Relaxed structures: Sn3GeSi2N8

Biaxial strain was applied to Sn3GeSi2N8 in the (001) plane. Positive strain is tensile. Indices refer to the conventional cell of the ordered crystal (Pm). On the hexagonal axes of the simpler crystal in which Si and Ge aren't told apart, (001) is of the type {10-10}. The atoms and the rest of the lattice relaxed, so that the only stress is the imposed one.

Sn3GeSi2N8 (Pm), -2.4% biaxial strain in the (001) plane, relaxed in PBEsol (VASP):
{"group": "Pm", "cell": {"a": 8.035, "b": 3.1, "c": 8.33, "beta": 118.55}, "sites": [["Ge", "1a", 0.7293, 0, 0.5607], ["N", "1a", 0.296, 0, 0.2781], ["N", "1a", 0.6673, 0, 0.3184], ["N", "1a", 0.7362, 0, 0.0141], ["N", "1a", 0.9804, 0, 0.7271], ["N", "1b", 0.3305, 0.5, 0.6732], ["N", "1b", 0.3749, 0.5, 0.0422], ["N", "1b", 0.6352, 0.5, 0.6116], ["N", "1b", 0.9647, 0.5, 0.3254], ["Si", "1a", 0.427, 0, 0.1653], ["Si", "1a", 0.8416, 0, 0.2509], ["Sn", "1b", 0.1516, 0.5, 0.7764], ["Sn", "1b", 0.2553, 0.5, 0.4049], ["Sn", "1b", 0.61, 0.5, 0.8517]]}

Sn3GeSi2N8 (Pm), -1.2% biaxial strain in the (001) plane, relaxed in PBEsol (VASP):
{"group": "Pm", "cell": {"a": 8.134, "b": 3.138, "c": 8.29, "beta": 118.99}, "sites": [["Ge", "1a", 0.7337, 0, 0.5661], ["N", "1a", 0.2977, 0, 0.2797], ["N", "1a", 0.6677, 0, 0.3204], ["N", "1a", 0.731, 0, 0.0122], ["N", "1a", 0.9861, 0, 0.727], ["N", "1b", 0.3298, 0.5, 0.6702], ["N", "1b", 0.3755, 0.5, 0.0442], ["N", "1b", 0.6434, 0.5, 0.6168], ["N", "1b", 0.9607, 0.5, 0.323], ["Si", "1a", 0.428, 0, 0.1668], ["Si", "1a", 0.8381, 0, 0.2507], ["Sn", "1b", 0.1532, 0.5, 0.7746], ["Sn", "1b", 0.2476, 0.5, 0.3979], ["Sn", "1b", 0.6077, 0.5, 0.8503]]}

Sn3GeSi2N8 (Pm), +1.2% biaxial strain in the (001) plane, relaxed in PBEsol (VASP):
{"group": "Pm", "cell": {"a": 8.232, "b": 3.214, "c": 8.278, "beta": 119.38}, "sites": [["Ge", "1a", 0.8324, 0, 0.2551], ["N", "1a", 0.2909, 0, 0.282], ["N", "1a", 0.6575, 0, 0.3331], ["N", "1a", 0.7213, 0, 0.0019], ["N", "1a", 0.9847, 0, 0.7016], ["N", "1b", 0.3349, 0.5, 0.6706], ["N", "1b", 0.3662, 0.5, 0.048], ["N", "1b", 0.6749, 0.5, 0.6254], ["N", "1b", 0.9662, 0.5, 0.3347], ["Si", "1a", 0.4207, 0, 0.1701], ["Si", "1a", 0.743, 0, 0.5723], ["Sn", "1b", 0.1526, 0.5, 0.7683], ["Sn", "1b", 0.2419, 0.5, 0.3952], ["Sn", "1b", 0.6128, 0.5, 0.8417]]}

Sn3GeSi2N8 (Pm), +2.4% biaxial strain in the (001) plane, relaxed in PBEsol (VASP):
{"group": "Pm", "cell": {"a": 8.2, "b": 3.253, "c": 8.242, "beta": 118.31}, "sites": [["Ge", "1a", 0.8321, 0, 0.2493], ["N", "1a", 0.2947, 0, 0.2879], ["N", "1a", 0.6596, 0, 0.3333], ["N", "1a", 0.7136, 0, 0.9968], ["N", "1a", 0.986, 0, 0.7021], ["N", "1b", 0.3326, 0.5, 0.6712], ["N", "1b", 0.3679, 0.5, 0.0517], ["N", "1b", 0.6778, 0.5, 0.6258], ["N", "1b", 0.9633, 0.5, 0.3242], ["Si", "1a", 0.4242, 0, 0.1735], ["Si", "1a", 0.745, 0, 0.5726], ["Sn", "1b", 0.1527, 0.5, 0.7751], ["Sn", "1b", 0.2414, 0.5, 0.3967], ["Sn", "1b", 0.6091, 0.5, 0.8397]]}

Sn3GeSi2N8 (Pm), +2.4% biaxial strain in the (001) plane, other dimensions held, relaxed in PBEsol (VASP):
{"group": "Pm", "cell": {"a": 8.312, "b": 3.253, "c": 8.36, "beta": 119.25}, "sites": [["Ge", "1a", 0.8268, 0, 0.248], ["N", "1a", 0.2975, 0, 0.2931], ["N", "1a", 0.6589, 0, 0.3344], ["N", "1a", 0.7069, 0, 0.9959], ["N", "1a", 0.9905, 0, 0.6984], ["N", "1b", 0.3337, 0.5, 0.6696], ["N", "1b", 0.3638, 0.5, 0.0544], ["N", "1b", 0.6852, 0.5, 0.6298], ["N", "1b", 0.9596, 0.5, 0.3212], ["Si", "1a", 0.4217, 0, 0.1764], ["Si", "1a", 0.7498, 0, 0.5739], ["Sn", "1b", 0.1577, 0.5, 0.7741], ["Sn", "1b", 0.2366, 0.5, 0.3948], ["Sn", "1b", 0.6112, 0.5, 0.8361]]}
